Hexagonal Sc3Al4Ge2 from first principles

This crystal was derived from Y3Al4Ge2 (P-62m) by replacing Y by Sc.

How was it computed?
Structure relaxed by r2SCAN in our DFT code. Relaxed separately: PBEsol (our DFT code).

Computing times, on virtual CPUs of a shared AMD EPYC server
Method | k-points | One run
r2SCAN (our DFT code) | 5×5×7 | 23 s on 1 CPU
PBEsol (our DFT code) | 5×5×7 | 21 s on 1 CPU
SCAN+rVV10 (VASP) | 5×5×7 | not given
LAK (VASP) | 5×5×7 | not given
HSE06 (our DFT code) | 5×5×7 | 48 s on 4 CPUs
One run is the wall time to compute the 9-atom cell from scratch, at fixed geometry with those k-points, plus any analysis of its bands, orbitals and charges, which differs between methods.

The resistivity is only the part that phonons cause in a perfect, ordered crystal, by the Boltzmann equation with harmonic phonons and no thermal expansion. In tests, half of 74 compounds measured 1.1 to 2 times r2SCAN's value, or 1.2 to 2.1 times PBEsol's, in part from their defects. A quarter measured more, carbides often several times as much, and a few about a third less than was computed. The mean over directions is the inverse of the mean conductivity, and is near a polycrystal's value.

What does the calculation predict?
Property | Method and value
Formation energy (eV/atom) | r2SCAN gives −0.577, PBEsol gives −0.563
Volume per atom (Å³) | r2SCAN gives 17.93, PBEsol gives 17.65
Resistivity from phonons at 300 K (mean over directions), in μΩ cm | r2SCAN gives 76.0, PBEsol gives 70.3
Bulk modulus (GPa) | PBEsol gives 92

It has no band gap in r2SCAN, and the states at the Fermi level are mainly Sc d. It has none in HSE06 either.

What is known of its stability?
At 0 K, r2SCAN finds no imaginary vibration in a supercell of 108 atoms.

Where are the atoms?
data_Sc3Al4Ge2
_symmetry_space_group_name_H-M 'P-62m'
_symmetry_Int_Tables_number 189
_cell_length_a 6.867
_cell_length_b 6.867
_cell_length_c 3.952
_cell_angle_alpha 90
_cell_angle_beta 90
_cell_angle_gamma 120
loop_
_atom_site_label
_atom_site_fract_x
_atom_site_fract_y
_atom_site_fract_z
Al1 0 0 0
Al2 0 0.7467 0.5
Ge1 0.3333 0.6667 0.5
Sc1 0 0.3997 0